KSrCaBiO5 (Imm2)

KSrCaBiO5 was derived from KSr2BiO5 (Immm) by replacing 50% of the Sr by Ca in an ordered pattern.

How was it computed?
Our DFT code relaxed the cell in HSE06, with our DFT code's soft PAW datasets, plane waves to 420 eV, Gaussian smearing of 0.02 eV. That geometry also served for G0W0@HSE06 (VASP). A copy was also relaxed with r2SCAN (our DFT code).

Computing times, on virtual CPUs of a shared AMD EPYC server
Method | k-points | One run
HSE06 (our DFT code) | 7×7×7 | 78 s on 6 CPUs
r2SCAN (our DFT code) | 7×7×7 | 2.1 min on 1 CPU
mBEEF (VASP) | 7×7×7 | not given
r2SCAN+D4 (our DFT code) | 7×7×7 | 54 s on 1 CPU
DD-RSH-CAM (our DFT code) | 4×4×4 | 2.2 min on 1 CPU
G0W0@HSE06 (VASP) | 3×3×3 | not given
evGW@r2SCAN (VASP) | 3×3×3 | not given
One run is the wall time to compute the 9-atom cell from scratch, at fixed geometry with those k-points, plus any analysis of its bands, orbitals and charges, which differs between methods. One run of DD-RSH-CAM (our DFT code) leaves out the run for its permittivity.

A machine-learned potential finds that this structure, once disturbed, distorts and gains at least 22 meV per atom. The G0W0@HSE06 gap is rough, as its basis and k-mesh aren't fully converged. Spin-orbit coupling is left out of the properties listed below, though the crystal holds Bi.

What does the calculation predict?
Band gap (eV): HSE06 gives 2.95, G0W0@HSE06 gives 3.83, r2SCAN gives 1.81
Formation energy (eV/atom): HSE06 gives −1.912, r2SCAN gives −2.111
Volume per atom (Å³): HSE06 gives 16.15, r2SCAN gives 16.23
Harmonic-mean electron mass (m_e): r2SCAN gives 0.584

In HSE06 the gap is indirect. evGW@r2SCAN tends to overestimate gaps. The self-consistent evGW@r2SCAN in the program VASP gives a band gap of 3.95 eV.

What is known of its stability?
At 0 K, PBEsol in our DFT code finds it unstable, with imaginary vibration at the zone centre (down to 30i cm⁻¹).

Where are the atoms?
The crystal is orthorhombic (Imm2). Its primitive cell in fractional coordinates:
a, b, c = 4.177, 6.138, 6.776 Å; α, β, γ = 116.93°, 107.95°, 90°
O 0.0059 0.5059 0.0118
O 0.6366 0.8568 0.2731
O 0.3623 0.1343 0.7246
O 0.6366 0.4163 0.2731
O 0.3623 0.5903 0.7246
K 0.9977 0.9977 0.9954
Ca 0.2216 0.7216 0.4431
Sr 0.7775 0.2775 0.555
Bi 0.4996 0.4996 0.9993